Crystal record: CrAu3 (Pm-3m)

The starting structure is that of CrPt3 (Pm-3m), with Pt replaced by Au.

Structure relaxed by PBEsol in the program Quantum ESPRESSO. Also run on that structure: r2SCAN (VASP) and all-electron LDA (FLEUR). Relaxed separately: the machine-learned potential SevenNet-0.

Computing times, on virtual CPUs of a shared AMD EPYC server
Method | k-points | One run
PBEsol (Quantum ESPRESSO) | 9×9×9 | 89 s on 2 CPUs
LDA (FLEUR) | 9×9×9 | not given
r2SCAN (VASP) | 9×9×9 | not given
SevenNet-0 | n/a | under 1 s on 1 CPU
One run is the wall time to compute the 4-atom cell from scratch, at fixed geometry with those k-points, plus any analysis of its bands, orbitals and charges, which differs between methods.

The density of states is a broadened average over interpolated bands, and can be 20% or more from the value at the Fermi level itself. Bulk CrAu3 was computed with parallel spins. At its relaxed geometry under PBEsol, the lower of two antiparallel starts ends about 60 meV per magnetic atom higher, and no other order was tried.

Formation energy (eV/atom): PBEsol gives 0.094, SevenNet-0 gives 0.062
Spin moment per atom (μB): PBEsol gives 1.14, r2SCAN gives 1.16, LDA gives 1.11
Volume per atom (Å³): PBEsol gives 16.51, SevenNet-0 gives 17.45
Bulk modulus (GPa): SevenNet-0 gives 120
Density of states at E_F (states/eV per atom): PBEsol gives 0.48, r2SCAN gives 0.32, LDA gives 0.55
Shear modulus (GPa): SevenNet-0 gives 4
Debye temperature from elasticity (K): SevenNet-0 gives 65
Highest phonon at Γ (cm⁻¹): SevenNet-0 gives 104

It has no band gap in PBEsol, and the states at the Fermi level are mainly Cr d and Au d.

At 0 K, PBEsol in the program GPAW finds no imaginary vibration at the zone centre, though SevenNet-0 finds it unstable, with imaginary vibration in a supercell of 32 atoms (down to 30i cm⁻¹). In PBEsol it is unstable against its elements.

The crystal is cubic (Pm-3m). Its primitive cell in extended XYZ format, in Å:
4
Lattice="4.0423 0 0 0 4.0423 0 0 0 4.0423" pbc="T T T"
Cr 0 0 0
Au 0 2.021 2.021
Au 2.021 2.021 0
Au 2.021 0 2.021